Relaxed structures: GeSb2S4

In GeSb2S4, one S atom in 16 (site 3 of 4) was replaced by P, As or I. All runs used one cell of 28 atoms, in which the atoms and the lattice relaxed.

P substituting for S (site 3 of 4) in GeSb2S4 (R3m), 1 in 16, relaxed in rev-vdW-DF2 (VASP):
28
Lattice="7.6823 0 0 -3.8412 -6.6814 -0.0014 3.8412 2.2244 -12.441" pbc="T T T"
Sb 5.803 -1.09 -12.413
Sb 9.557 -1.09 -12.413
S 1.918 -3.339 -10.768
S 5.76 -3.339 -10.768
P 7.68 -0.008 -10.77
S 3.839 -0.006 -10.71
Sb 7.68 -2.136 -9.025
Sb 3.839 -2.211 -8.852
Sb 5.755 1.127 -8.849
Sb 9.605 1.127 -8.849
S -0.002 -4.496 -7.411
S 3.839 -4.465 -7.385
S 1.906 -1.102 -7.439
S 5.772 -1.102 -7.439
S 1.916 -3.36 -4.914
S 5.762 -3.36 -4.914
S 7.68 -0.052 -4.876
S 3.839 -0.047 -4.897
Ge -1.897 -5.587 -3.679
Ge 1.893 -5.587 -3.679
Ge -0.002 -2.258 -3.71
Ge 3.839 -2.255 -3.722
S -0.002 -4.518 -1.683
S 3.839 -4.463 -1.583
S 1.92 -1.126 -1.631
S 5.758 -1.126 -1.631
Sb -0.002 -6.646 -0.175
Sb 7.68 0.013 -0.14

As substituting for S (site 3 of 4) in GeSb2S4 (R3m), 1 in 16, relaxed in rev-vdW-DF2 (VASP):
28
Lattice="7.7263 -0.0288 -0.0063 -3.8382 -6.6479 0 3.8657 2.2001 -12.5225" pbc="T T T"
Sb 5.815 -1.126 -12.493
Sb 7.718 2.17 -12.493
S 1.951 -3.352 -10.829
S 5.801 -3.353 -10.754
As 7.765 -0.054 -10.82
S 3.875 -0.018 -10.829
Sb 5.862 1.044 -9.066
Sb 3.901 -2.256 -8.929
Sb 7.752 -2.292 -8.838
Sb 9.696 1.075 -8.838
S 3.897 -4.471 -7.487
S 5.817 -1.145 -7.487
S -0.013 -4.428 -7.372
S 1.945 -1.127 -7.41
S 1.904 -3.323 -4.919
S 5.733 -3.314 -4.903
S 3.826 0.007 -4.919
S 7.65 0.011 -4.898
Ge -1.943 -5.501 -3.686
Ge 1.911 -5.538 -3.729
Ge -0.049 -2.22 -3.686
Ge 3.824 -2.211 -3.728
S -0.061 -4.4 -1.748
S 3.853 -4.448 -1.629
S 1.901 -1.101 -1.557
S 5.776 -1.118 -1.629
Sb -1.88 -3.35 -0.229
Sb 7.731 -0.035 -0.11

I substituting for S (site 3 of 4) in GeSb2S4 (R3m), 1 in 16, relaxed in rev-vdW-DF2 (VASP):
28
Lattice="7.7715 -0.0013 0.0009 -3.8846 -6.7186 -0.0008 3.8833 2.2381 -12.9731" pbc="T T T"
Sb -0.008 -4.481 -12.501
I 7.763 -0.001 -11.263
S 1.884 -3.391 -11.084
S 5.874 -3.39 -11.083
S 3.878 0.057 -11.069
Sb 7.766 -2.343 -9.103
Sb 3.879 -2.248 -9.145
Sb 5.73 1.164 -9.104
Sb 9.798 1.162 -9.101
S 3.88 -4.438 -7.739
S 5.781 -1.151 -7.738
S 1.98 -1.149 -7.736
S -0.005 -4.483 -7.594
S 1.922 -3.368 -5.052
S 5.833 -3.369 -5.052
S 3.878 0.018 -5.05
S 7.762 0.003 -5.119
Ge -1.965 -5.606 -3.925
Ge 1.95 -5.606 -3.924
Ge -0.008 -2.224 -3.929
Ge 3.877 -2.241 -3.846
S -0.005 -4.476 -2.018
S 3.88 -4.478 -1.67
S 1.934 -1.121 -1.681
S 5.822 -1.12 -1.678
Sb -1.864 -3.405 -0.46
Sb 1.852 -3.406 -0.463
Sb 3.877 0.079 -0.47
